Relaxed structures from a DFT study of interstitial Cu in GeO2 (P3121)

They can include metastable forms and reference structures, such as a clean host or a free molecule. Learned potentials proposed many of the starting structures, and made any amorphous part.

A periodic cell (CuGe24O48, charge +1), relaxed in r2SCAN:
73
Lattice="-4.9875 -8.6387 0 -9.9751 0 0 0 0 -11.3487" pbc="T T T"
Ge -8.588 -6.295 -11.339
Ge -6.092 -1.943 -11.344
O -9.17 -4.703 -10.852
O -4.347 -4.781 -10.782
O -6.691 -0.366 -10.848
O -1.698 -0.315 -10.839
Cu -2.833 -3.744 -10.384
O -11.141 -2.961 -10.006
O -13.807 -7.372 -9.944
O -8.806 -7.357 -9.94
O -6.364 -2.993 -9.935
Ge -7.725 -0.025 -9.452
Ge -10.108 -4.334 -9.418
Ge -5.406 -4.342 -9.361
Ge -2.754 -0.027 -9.442
O -8.759 -1.358 -8.961
O -3.72 -1.442 -9.011
O -6.404 -5.698 -8.907
O -11.267 -5.573 -8.944
O -11.712 -8.251 -8.06
O -6.76 -8.327 -8.017
O -9.145 -3.951 -8.011
O -4.284 -3.983 -8.039
Ge -11.096 -6.683 -7.557
Ge -6.142 -6.762 -7.502
Ge -8.554 -2.363 -7.522
Ge -3.611 -2.42 -7.529
O -9.415 -6.904 -7.086
O -4.444 -6.935 -7.089
O -1.934 -2.68 -7.064
O -6.879 -2.604 -7.05
O -11.926 -6.006 -6.157
O -9.425 -1.668 -6.158
O -4.406 -1.666 -6.154
O -6.933 -6.051 -6.101
Ge -3.627 -6.246 -5.677
Ge -11.095 -1.941 -5.67
Ge -8.624 -6.239 -5.65
Ge -6.074 -1.913 -5.633
O -9.236 -4.663 -5.166
O -4.252 -4.674 -5.186
O -1.771 -0.373 -5.2
O -6.701 -0.335 -5.175
O -13.799 -7.311 -4.281
O -8.835 -7.316 -4.264
O -11.284 -2.968 -4.245
O -6.273 -2.975 -4.237
Ge -12.73 -8.619 -3.792
Ge -10.247 -4.305 -3.761
Ge -5.24 -4.321 -3.764
Ge -2.795 -0.01 -3.809
O -11.287 -5.641 -3.28
O -6.31 -5.637 -3.29
O -8.747 -1.355 -3.339
O -3.834 -1.34 -3.294
O -11.767 -8.26 -2.353
O -6.794 -8.294 -2.382
O -4.203 -3.978 -2.366
O -9.238 -3.948 -2.35
Ge -11.113 -6.698 -1.88
Ge -6.149 -6.727 -1.917
Ge -8.533 -2.394 -1.936
Ge -3.591 -2.392 -1.906
O -9.444 -6.954 -1.383
O -4.474 -6.996 -1.436
O -6.872 -2.647 -1.411
O -1.907 -2.608 -1.388
O -6.916 -6.052 -0.475
O -11.981 -6.003 -0.482
O -9.323 -1.634 -0.532
O -4.389 -1.791 -0.436
Ge -10.994 -1.819 -0.074
Ge -13.643 -6.363 -0.02

A periodic cell (CuGe24O48, charge +3), relaxed in r2SCAN:
73
Lattice="-4.9875 -8.6387 0 -9.9751 0 0 0 0 -11.3487" pbc="T T T"
Ge -1.078 -1.773 -11.298
O -4.322 -4.704 -10.928
O -9.211 -4.572 -10.882
O -6.886 -0.291 -10.863
O -1.728 -0.238 -10.835
Cu -2.866 -3.671 -10.391
O -13.865 -7.253 -9.898
O -8.775 -7.144 -9.919
O -11.216 -2.932 -9.855
O -6.392 -2.93 -9.932
Ge -5.4 -4.273 -9.478
Ge -12.8 -8.58 -9.391
Ge -7.727 -8.452 -9.42
Ge -10.069 -4.339 -9.371
O -3.71 -1.221 -8.988
O -11.236 -5.577 -8.95
O -8.803 -1.329 -8.945
O -6.306 -5.552 -8.788
O -3.801 -3.805 -8.666
O -11.728 -8.226 -8.049
O -6.656 -8.227 -8.049
O -9.114 -3.939 -7.984
Ge -3.438 -2.286 -7.61
Ge -11.04 -6.685 -7.547
Ge -8.512 -2.345 -7.517
Ge -6.026 -6.706 -7.441
O -9.356 -6.953 -7.107
O -4.321 -6.878 -7.094
O -6.818 -2.606 -7.119
O -1.8 -2.615 -7.102
O -4.343 -1.889 -6.178
O -11.827 -5.981 -6.137
O -9.328 -1.686 -6.106
O -6.88 -6.075 -6.048
Ge -6.034 -1.985 -5.659
Ge -13.485 -6.28 -5.629
Ge -8.577 -6.33 -5.636
Ge -11.002 -1.959 -5.629
O -9.192 -4.751 -5.161
O -4.221 -4.732 -5.182
O -6.596 -0.396 -5.159
O -1.734 -0.411 -5.173
O -13.719 -7.381 -4.279
O -8.826 -7.426 -4.265
O -6.257 -3.032 -4.258
O -11.248 -3.021 -4.245
Ge -10.262 -4.415 -3.811
Ge -5.268 -4.413 -3.801
Ge -7.673 -0.062 -3.793
Ge -2.755 -0.08 -3.772
O -8.745 -1.402 -3.378
O -11.344 -5.709 -3.31
O -6.336 -5.73 -3.325
O -3.683 -1.501 -3.262
O -6.804 -8.363 -2.313
O -11.74 -8.326 -2.322
O -4.311 -4.066 -2.329
O -9.345 -4.017 -2.338
Ge -8.636 -2.46 -1.985
Ge -6.179 -6.766 -1.916
Ge -11.132 -6.73 -1.89
Ge -3.782 -2.48 -1.826
O -4.498 -7.044 -1.445
O -9.458 -6.914 -1.378
O -7.009 -2.684 -1.367
O -2.286 -2.917 -0.765
O -9.495 -1.632 -0.645
O -12 -5.994 -0.499
O -6.912 -6.004 -0.489
O -4.572 -1.702 -0.457
Ge -13.649 -6.401 -0.065
Ge -8.609 -6.164 -0.04
Ge -6.27 -1.851 -0.009

A periodic cell (CuGe24O48, charge +2, atomic moments summing to 1 μB), relaxed in r2SCAN:
73
Lattice="-4.9875 -8.6387 0 -9.9751 0 0 0 0 -11.3487" pbc="T T T"
Ge -1.059 -1.807 -11.311
O -4.344 -4.775 -10.904
O -9.172 -4.609 -10.868
O -6.827 -0.318 -10.859
O -1.725 -0.274 -10.835
Cu -2.828 -3.748 -10.388
O -13.873 -7.322 -9.92
O -8.787 -7.209 -9.929
O -6.387 -2.965 -9.95
O -11.154 -2.948 -9.88
Ge -5.394 -4.309 -9.473
Ge -12.78 -8.618 -9.414
Ge -7.732 -8.514 -9.427
Ge -10.052 -4.323 -9.377
O -11.229 -5.563 -8.959
O -3.739 -1.255 -8.978
O -8.778 -1.361 -8.949
O -6.353 -5.583 -8.825
O -3.894 -3.842 -8.558
O -11.746 -8.218 -8.051
O -6.683 -8.249 -8.042
O -9.097 -3.965 -7.971
Ge -11.068 -6.671 -7.56
Ge -3.505 -2.334 -7.598
Ge -6.075 -6.708 -7.465
Ge -8.517 -2.363 -7.512
O -9.392 -6.939 -7.096
O -4.37 -6.87 -7.1
O -6.825 -2.602 -7.094
O -1.849 -2.623 -7.1
O -11.868 -5.966 -6.156
O -4.357 -1.83 -6.158
O -6.911 -6.063 -6.065
O -9.357 -1.69 -6.122
Ge -13.53 -6.252 -5.651
Ge -11.038 -1.947 -5.655
Ge -8.604 -6.306 -5.639
Ge -6.042 -1.959 -5.644
O -4.251 -4.702 -5.19
O -6.631 -0.372 -5.169
O -1.742 -0.39 -5.19
O -9.22 -4.733 -5.149
O -8.837 -7.404 -4.27
O -13.74 -7.344 -4.289
O -11.265 -2.99 -4.249
O -6.276 -3.009 -4.247
Ge -10.271 -4.369 -3.787
Ge -5.268 -4.376 -3.783
Ge -2.77 -0.068 -3.794
Ge -7.697 -0.025 -3.799
O -8.753 -1.37 -3.373
O -11.348 -5.666 -3.283
O -6.331 -5.703 -3.318
O -3.721 -1.466 -3.28
O -6.81 -8.351 -2.342
O -11.744 -8.297 -2.342
O -9.33 -3.972 -2.337
O -4.292 -4.032 -2.336
Ge -8.616 -2.416 -1.972
Ge -6.169 -6.766 -1.927
Ge -11.138 -6.711 -1.878
Ge -3.712 -2.454 -1.839
O -4.491 -7.066 -1.467
O -9.459 -6.899 -1.388
O -6.979 -2.663 -1.394
O -2.214 -2.872 -0.875
O -9.451 -1.612 -0.612
O -12.017 -6.017 -0.48
O -6.907 -6.038 -0.49
O -4.533 -1.711 -0.461
Ge -3.705 -6.417 -0.061
Ge -8.595 -6.203 -0.025
Ge -6.224 -1.885 -0.01

A periodic cell (CuGe24O48, charge +3), relaxed in r2SCAN:
73
Lattice="-4.9875 -8.6387 0 -9.9751 0 0 0 0 -11.3487" pbc="T T T"
Ge -8.602 -6.269 -11.332
Ge -6.095 -1.966 -11.219
Ge -10.957 -1.896 -11.169
O -4.235 -4.784 -10.884
O -9.286 -4.715 -10.867
O -1.786 -0.374 -10.863
O -6.66 -0.4 -10.751
O -13.82 -7.43 -9.967
O -8.837 -7.351 -9.957
O -6.322 -3.171 -10.014
O -11.242 -2.986 -9.838
Ge -5.262 -4.508 -9.474
Ge -10.262 -4.402 -9.427
Ge -7.775 -0.065 -9.385
Ge -2.81 -0.031 -9.445
O -3.825 -1.446 -9.101
O -6.363 -5.777 -8.982
O -11.352 -5.714 -9.002
O -8.743 -1.468 -8.948
O -4.314 -4.03 -8.069
O -6.816 -8.38 -8.011
O -11.771 -8.329 -7.981
O -9.27 -4.071 -8.002
Ge -11.141 -6.732 -7.574
Ge -3.673 -2.45 -7.638
Ge -6.191 -6.797 -7.542
Ge -8.693 -2.491 -7.498
O -9.466 -6.957 -7.093
O -4.492 -6.989 -7.107
O -2.04 -2.717 -7.043
O -7.049 -2.803 -6.898
O -4.508 -1.644 -6.289
O -11.955 -5.998 -6.183
O -9.534 -1.714 -6.155
O -6.973 -6.1 -6.116
Ge -3.673 -6.187 -5.779
Ge -8.679 -6.221 -5.705
Ge -1.231 -1.966 -5.675
Ge -6.148 -1.862 -5.74
O -4.346 -4.608 -5.313
O -9.268 -4.639 -5.196
O -1.882 -0.39 -5.213
O -6.822 -0.334 -5.212
O -8.918 -7.273 -4.274
O -13.824 -7.132 -4.276
O -11.35 -2.951 -4.191
O -6.008 -2.729 -4.087
Ge -12.843 -8.506 -3.857
Ge -7.78 -8.51 -3.817
Ge -10.258 -4.287 -3.782
Ge -5.146 -4.339 -3.786
O -8.871 -1.196 -3.304
O -11.29 -5.604 -3.247
O -6.281 -5.539 -3.232
O -3.792 -1.324 -3.222
Cu -5.586 -1.543 -2.583
O -11.618 -8.298 -2.542
O -4.007 -4.032 -2.45
O -6.765 -8.227 -2.421
O -9.187 -3.876 -2.415
Ge -11.038 -6.713 -1.905
Ge -6.111 -6.677 -1.868
Ge -3.293 -2.534 -1.919
Ge -8.709 -2.271 -1.931
O -6.914 -2.341 -1.505
O -9.373 -6.979 -1.423
O -4.44 -7.009 -1.43
O -1.708 -2.636 -1.294
O -4.59 -1.675 -0.877
O -11.901 -6.155 -0.482
O -6.931 -5.984 -0.473
O -9.298 -1.658 -0.394
Ge -13.577 -6.367 -0.008

A periodic cell (CuGe24O48, charge +3), relaxed in r2SCAN:
73
Lattice="-4.9875 -8.6387 0 -9.9751 0 0 0 0 -11.3487" pbc="T T T"
Ge -3.681 -6.202 -11.276
Ge -1.155 -1.912 -11.339
O -1.824 -0.318 -10.965
O -9.3 -4.591 -10.894
O -6.814 -0.288 -10.903
O -4.375 -4.645 -10.846
O -8.781 -7.202 -9.966
O -11.354 -2.925 -9.911
O -6.379 -2.892 -9.917
O -13.814 -7.223 -9.838
Ge -12.784 -8.612 -9.471
Ge -7.781 -8.584 -9.532
Ge -10.277 -4.244 -9.459
Ge -5.298 -4.18 -9.412
O -11.28 -5.629 -9.014
O -8.831 -1.303 -8.969
O -3.84 -1.232 -8.955
O -6.382 -5.467 -8.829
O -6.67 -8.253 -8.179
O -11.735 -8.289 -8.075
O -9.27 -3.925 -8.041
O -4.223 -3.874 -8.047
Ge -11.015 -6.742 -7.688
Ge -6.076 -6.706 -7.654
Ge -8.57 -2.373 -7.591
Ge -3.596 -2.297 -7.571
O -9.343 -6.983 -7.161
O -6.893 -2.629 -7.111
O -1.912 -2.533 -7.107
O -4.487 -6.984 -6.925
O -11.757 -6.071 -6.202
O -9.355 -1.682 -6.147
O -4.402 -1.66 -6.122
O -6.924 -6.363 -6.024
Ge -13.407 -6.207 -5.716
Ge -11.016 -1.983 -5.693
Ge -6.089 -1.948 -5.697
Ge -8.717 -6.358 -5.649
O -4.076 -4.671 -5.175
O -9.21 -4.761 -5.15
O -6.737 -0.401 -5.147
O -1.687 -0.38 -5.1
Cu -5.785 -7.273 -4.758
O -13.825 -7.392 -4.366
O -8.883 -7.434 -4.261
O -6.283 -3.089 -4.34
O -11.289 -3.024 -4.306
Ge -10.269 -4.362 -3.772
Ge -5.135 -4.293 -3.815
Ge -7.778 -0.117 -3.764
Ge -2.91 -0.148 -3.742
O -6.018 -5.858 -3.456
O -11.361 -5.679 -3.339
O -3.87 -1.504 -3.265
O -8.876 -1.397 -3.306
O -6.704 -8.284 -2.52
O -9.267 -4.015 -2.364
O -11.86 -8.266 -2.349
O -4.312 -4.044 -2.29
Ge -11.219 -6.692 -1.886
Ge -8.662 -2.435 -1.869
Ge -6.145 -6.762 -1.822
Ge -3.671 -2.477 -1.774
O -9.541 -6.95 -1.406
O -6.965 -2.591 -1.426
O -1.969 -2.64 -1.39
O -4.508 -7.001 -1.287
O -7.073 -5.878 -0.649
O -12.015 -5.941 -0.502
O -9.459 -1.693 -0.483
O -4.493 -1.683 -0.447
Ge -8.724 -6.169 -0.052
Ge -6.192 -1.874 -0.006

A periodic cell (CuGe24O48, charge +2, atomic moments summing to 1 μB), relaxed in r2SCAN:
73
Lattice="-4.9875 -8.6387 0 -9.9751 0 0 0 0 -11.3487" pbc="T T T"
Ge -3.694 -6.261 -11.342
Ge -1.148 -1.812 -11.294
O -9.554 -4.83 -11.032
O -4.222 -4.658 -10.878
O -6.748 -0.351 -10.926
O -1.845 -0.281 -10.862
O -11.265 -2.961 -9.957
O -6.322 -3.003 -9.964
O -13.761 -7.309 -9.942
O -8.803 -7.248 -9.853
Ge -12.692 -8.627 -9.47
Ge -5.25 -4.308 -9.462
Ge -7.778 -8.611 -9.382
Ge -10.27 -4.31 -9.421
O -6.242 -5.691 -9.017
O -8.738 -1.328 -8.989
O -3.805 -1.338 -8.968
O -11.303 -5.616 -8.89
O -9.067 -3.998 -8.196
O -11.651 -8.28 -8.094
O -4.224 -3.974 -8.07
O -6.685 -8.298 -8.042
Ge -6.018 -6.726 -7.602
Ge -8.499 -2.42 -7.623
Ge -3.585 -2.413 -7.579
Ge -11.046 -6.729 -7.53
O -1.888 -2.654 -7.164
O -9.36 -6.98 -7.087
O -4.336 -6.954 -7.126
O -6.837 -2.69 -7.124
O -6.825 -6.072 -6.169
O -9.355 -1.825 -6.191
O -4.365 -1.728 -6.15
O -11.833 -6.076 -6.078
Ge -8.484 -6.366 -5.688
Ge -13.552 -6.253 -5.698
Ge -11.049 -1.994 -5.748
Ge -6.046 -1.993 -5.706
O -6.75 -0.427 -5.289
O -9.095 -4.783 -5.159
O -4.21 -4.695 -5.194
O -1.661 -0.436 -5.185
O -11.298 -3.116 -4.385
O -8.733 -7.399 -4.276
O -13.757 -7.312 -4.288
O -6.262 -3.003 -4.27
Ge -10.219 -4.393 -3.903
Ge -7.817 -0.098 -3.94
Ge -5.246 -4.365 -3.802
Ge -2.697 -0.098 -3.798
O -8.864 -1.408 -3.397
O -6.311 -5.686 -3.326
O -3.728 -1.437 -3.317
O -11.238 -5.573 -3.007
O -11.786 -8.483 -2.488
O -6.72 -8.339 -2.368
O -4.24 -4.037 -2.371
O -9.445 -3.863 -2.323
Ge -11.115 -7.015 -1.903
Ge -6.141 -6.738 -1.921
Ge -3.652 -2.456 -1.891
Ge -8.629 -2.302 -1.906
O -9.461 -7.179 -1.357
O -4.474 -6.97 -1.394
O -6.996 -2.663 -1.399
O -1.977 -2.717 -1.277
Cu -10.9 -4.509 -1.173
O -11.955 -6.084 -0.575
O -7.019 -6.002 -0.557
O -4.467 -1.713 -0.523
O -9.469 -1.623 -0.512
Ge -8.638 -6.366 -0.006
Ge -6.135 -1.949 -0.016

A periodic cell (CuGe24O48, charge +2, atomic moments summing to 1 μB), relaxed in r2SCAN:
73
Lattice="-4.9875 -8.6387 0 -9.9751 0 0 0 0 -11.3487" pbc="T T T"
Ge -8.57 -6.317 -11.344
Ge -11.04 -1.934 -11.291
Ge -6.011 -1.915 -11.251
O -9.193 -4.737 -10.873
O -4.266 -4.713 -10.897
O -6.693 -0.355 -10.845
O -1.687 -0.379 -10.8
O -11.335 -3.123 -10.054
O -8.788 -7.375 -9.953
O -13.773 -7.328 -9.961
O -6.283 -3.019 -9.914
Ge -10.245 -4.407 -9.493
Ge -5.261 -4.388 -9.473
Ge -7.741 -0.011 -9.457
Ge -2.751 -0.039 -9.414
O -8.776 -1.381 -9.051
O -11.308 -5.714 -9.001
O -6.309 -5.722 -9.003
O -3.775 -1.397 -8.966
O -9.296 -3.967 -8.071
O -4.274 -4.03 -8.05
O -11.749 -8.321 -8.027
O -6.744 -8.33 -7.992
Ge -11.115 -6.743 -7.577
Ge -6.08 -6.744 -7.583
Ge -3.678 -2.457 -7.558
Ge -8.606 -2.41 -7.626
O -4.406 -6.964 -7.094
O -9.414 -6.936 -7.144
O -6.96 -2.676 -7.07
O -2.014 -2.752 -7.01
O -9.449 -1.647 -6.257
O -6.891 -6.038 -6.173
O -4.468 -1.716 -6.161
O -11.891 -6.05 -6.145
Ge -8.593 -6.177 -5.793
Ge -1.125 -1.92 -5.771
Ge -3.607 -6.246 -5.696
Ge -6.148 -1.954 -5.682
O -9.211 -4.609 -5.268
O -4.218 -4.669 -5.2
O -6.779 -0.385 -5.197
O -1.715 -0.403 -5.072
O -13.806 -7.298 -4.276
O -8.844 -7.174 -4.33
O -6.306 -2.986 -4.25
O -11.014 -2.832 -4.17
Ge -12.713 -8.578 -3.791
Ge -7.89 -8.529 -3.847
Ge -10.103 -4.354 -3.782
Ge -5.226 -4.302 -3.802
O -11.231 -5.589 -3.277
O -6.271 -5.619 -3.272
O -3.886 -1.228 -3.286
O -8.783 -1.279 -3.182
Cu -0.793 -1.348 -2.897
O -6.677 -8.259 -2.5
O -11.691 -8.25 -2.401
O -9.09 -3.974 -2.384
O -4.161 -3.911 -2.428
Ge -11.056 -6.69 -1.888
Ge -6.038 -6.673 -1.888
Ge -3.665 -2.318 -1.907
Ge -8.418 -2.451 -1.828
O -1.882 -2.317 -1.549
O -9.376 -6.97 -1.434
O -4.379 -6.985 -1.423
O -6.752 -2.593 -1.379
O -6.892 -6.089 -0.476
O -11.885 -5.991 -0.499
O -9.395 -1.712 -0.545
O -4.332 -1.705 -0.409
Ge -13.552 -6.268 -0.002

A periodic cell (CuGe24O48, charge +1), relaxed in r2SCAN:
73
Lattice="-4.9875 -8.6387 0 -9.9751 0 0 0 0 -11.3487" pbc="T T T"
O -4.22 -4.694 -10.861
O -1.687 -0.375 -10.864
O -9.317 -4.743 -10.785
O -6.667 -0.283 -10.848
Cu -8.165 -3.147 -10.485
O -6.234 -2.956 -10.066
O -13.817 -7.368 -9.98
O -8.796 -7.347 -9.972
O -11.382 -3.018 -9.976
Ge -5.229 -4.326 -9.473
Ge -7.738 -0.004 -9.463
Ge -2.743 -0.021 -9.483
Ge -10.411 -4.363 -9.398
O -8.68 -1.464 -9.057
O -6.342 -5.6 -8.998
O -3.808 -1.338 -9.008
O -11.405 -5.722 -8.942
O -6.735 -8.258 -8.082
O -4.278 -3.927 -8.051
O -11.795 -8.317 -8.004
O -9.338 -3.969 -8.04
Ge -6.147 -6.673 -7.592
Ge -3.656 -2.352 -7.565
Ge -11.161 -6.748 -7.508
Ge -8.66 -2.414 -7.533
O -9.466 -6.93 -7.089
O -4.465 -6.872 -7.114
O -6.988 -2.659 -7.059
O -1.985 -2.591 -7.069
O -6.971 -5.975 -6.198
O -9.48 -1.609 -6.206
O -4.504 -1.629 -6.199
O -11.959 -6.002 -6.129
Ge -8.643 -6.2 -5.703
Ge -3.68 -6.182 -5.689
Ge -6.166 -1.895 -5.686
Ge -1.172 -1.865 -5.676
O -9.271 -4.621 -5.238
O -4.299 -4.605 -5.213
O -6.806 -0.322 -5.216
O -1.784 -0.285 -5.211
O -13.845 -7.235 -4.281
O -8.832 -7.229 -4.278
O -11.288 -2.919 -4.266
O -6.344 -2.923 -4.26
Ge -12.785 -8.554 -3.812
Ge -7.78 -8.556 -3.804
Ge -10.246 -4.262 -3.808
Ge -5.29 -4.256 -3.792
O -3.798 -1.292 -3.357
O -11.3 -5.573 -3.294
O -6.323 -5.591 -3.299
O -8.863 -1.224 -3.28
O -11.763 -8.218 -2.41
O -6.796 -8.212 -2.377
O -9.174 -3.921 -2.433
O -4.26 -3.907 -2.396
Ge -3.56 -2.354 -1.975
Ge -8.551 -2.347 -1.97
Ge -11.116 -6.657 -1.918
Ge -6.131 -6.652 -1.904
O -1.887 -2.61 -1.474
O -6.86 -2.507 -1.472
O -9.444 -6.924 -1.433
O -4.464 -6.929 -1.413
O -11.922 -6.008 -0.483
O -6.964 -5.949 -0.497
O -4.322 -1.626 -0.54
O -9.365 -1.891 -0.426
Ge -5.999 -1.797 -0.088
Ge -13.595 -6.274 -0.009
Ge -8.62 -6.291 -0.015
Ge -11.107 -1.962 -0.022

A periodic cell (CuGe54O108, charge +1), relaxed in r2SCAN:
163
Lattice="7.4813 -4.3193 -11.3487 0 8.6387 -11.3487 7.4813 4.3193 11.3487" pbc="T T T"
O 8.049 2.612 -17.498
Ge 6.373 2.377 -17.013
O 5.74 3.947 -16.532
O 6.196 1.33 -15.6
O 3.673 5.634 -15.602
O 8.673 5.653 -15.624
Ge 7.233 -0.005 -15.117
Ge 4.727 4.307 -15.129
Ge 9.724 4.33 -15.138
O 11.147 7.279 -14.656
O 8.67 3.006 -14.637
O 6.177 7.295 -14.643
O 8.262 0.359 -13.717
O 5.741 4.667 -13.726
O 10.728 4.669 -13.721
Ge 8.879 1.941 -13.258
Ge 6.371 6.237 -13.241
Ge 11.355 6.246 -13.237
O 5.568 1.677 -12.767
O 3.059 6.007 -12.752
O 8.043 5.987 -12.747
O 8.067 2.531 -11.795
O 5.557 6.936 -11.838
O 10.532 6.932 -11.834
Ge 6.359 2.377 -11.36
Ge 3.884 6.697 -11.353
Ge 8.859 6.69 -11.348
O 5.76 3.947 -10.856
O 3.245 8.265 -10.857
O 8.228 8.256 -10.856
O 13.216 8.259 -10.859
O 8.133 -0.47 -10.792
O 10.775 4.002 -10.848
Cu 9.647 0.573 -10.399
O 6.119 1.319 -9.953
O 11.311 1.359 -10.013
O 13.674 5.633 -9.95
O 8.642 -3.049 -9.93
O 3.698 5.645 -9.946
O 8.667 5.618 -9.949
Ge 4.738 4.315 -9.455
Ge 12.195 8.602 -9.458
Ge 7.068 -0.028 -9.381
Ge 9.731 4.318 -9.445
Ge 2.24 8.596 -9.446
Ge 7.223 8.623 -9.45
O 8.754 2.907 -9.016
O 3.694 2.986 -8.969
O 1.201 7.273 -8.951
O 6.18 7.293 -8.966
O 11.164 7.262 -8.97
O 6.085 -1.386 -8.924
O 8.191 0.351 -8.065
O 5.758 4.668 -8.056
O 3.247 9.027 -8.066
O 8.233 8.993 -8.051
O 10.727 4.657 -8.034
O 13.202 8.945 -8.044
Ge 3.878 1.93 -7.566
Ge 6.378 6.24 -7.561
Ge 11.368 6.228 -7.552
Ge 6.332 -2.454 -7.521
Ge 8.849 1.917 -7.545
Ge 1.389 6.223 -7.542
O 8.025 -2.633 -7.083
O 5.558 1.684 -7.083
O 10.527 1.66 -7.084
O 3.069 6.006 -7.065
O 8.053 6.001 -7.077
O 13.041 5.987 -7.064
O 10.518 -1.679 -6.181
O 8.028 2.638 -6.172
O 13.031 2.629 -6.164
O 5.559 6.938 -6.16
O 10.549 6.928 -6.155
O 5.539 -1.727 -6.128
O 3.09 2.628 -6.146
Ge 3.856 -1.944 -5.651
Ge 8.849 -1.933 -5.683
Ge 6.355 2.384 -5.669
Ge 11.357 2.373 -5.686
Ge 3.887 6.709 -5.666
Ge 8.873 6.699 -5.675
Ge 1.418 2.401 -5.649
O 3.241 -0.367 -5.17
O 8.213 -0.364 -5.203
O 10.718 3.938 -5.204
O 0.768 3.963 -5.168
O 5.735 3.955 -5.181
O 3.249 8.279 -5.189
O 8.251 8.275 -5.202
O 1.201 1.342 -4.254
O 6.173 1.329 -4.267
O 11.154 1.319 -4.285
O 8.678 5.641 -4.272
O 3.695 5.664 -4.252
O 6.181 9.968 -4.286
Ge 2.226 -0.005 -3.771
Ge 7.211 -0.01 -3.788
Ge 12.181 -0.026 -3.805
Ge 4.735 4.328 -3.773
Ge 9.722 4.309 -3.791
Ge 7.239 8.648 -3.805
O 3.68 3.011 -3.272
O 8.682 2.974 -3.307
O 13.655 2.992 -3.292
O 6.212 7.298 -3.329
O 11.172 7.288 -3.3
O 8.666 11.622 -3.289
O 8.231 0.346 -2.39
O 13.18 0.341 -2.394
O 3.224 0.372 -2.361
O 5.753 4.692 -2.372
O 10.742 4.66 -2.391
O 8.235 8.997 -2.388
Ge 3.858 1.939 -1.883
Ge 8.884 1.908 -1.915
Ge 13.796 1.91 -1.909
Ge 6.446 6.247 -1.936
Ge 11.368 6.229 -1.904
Ge 8.867 10.562 -1.89
O 0.511 1.641 -1.427
O 5.526 1.698 -1.391
O 10.553 1.671 -1.41
O 3.081 6.042 -1.386
O 8.101 5.997 -1.412
O 5.546 10.32 -1.402
O 2.979 2.63 -0.492
O 8.068 2.594 -0.505
O 13.024 2.601 -0.479
O 10.576 6.924 -0.485
O 5.645 6.994 -0.533
O 8.047 11.257 -0.487
Ge 3.977 6.822 -0.074
Ge 1.321 2.264 -0.014
Ge 6.402 2.355 -0.012
Ge 11.346 2.359 0.011
Ge 8.9 6.699 0.003
Ge 6.373 11.014 -0.003
O 5.801 3.945 0.472
O 10.733 3.935 0.495
O 8.264 8.268 0.484
O 6.186 1.322 1.401
O 11.155 1.298 1.409
O 8.686 5.643 1.403
Ge 4.867 4.308 1.906
Ge 9.723 4.309 1.896
Ge 7.251 8.634 1.882
O 8.676 2.98 2.379
O 3.714 3.063 2.39
O 6.203 7.301 2.372
O 5.816 4.698 3.317
O 10.736 4.679 3.296
O 8.242 8.978 3.303
Ge 8.867 1.923 3.782
Ge 3.874 1.952 3.777
Ge 6.417 6.286 3.801
O 5.548 1.715 4.253
O 10.538 1.687 4.281
O 8.084 6.038 4.288
O 8.048 2.627 5.181
Ge 6.375 2.39 5.664
O 5.723 3.952 6.147
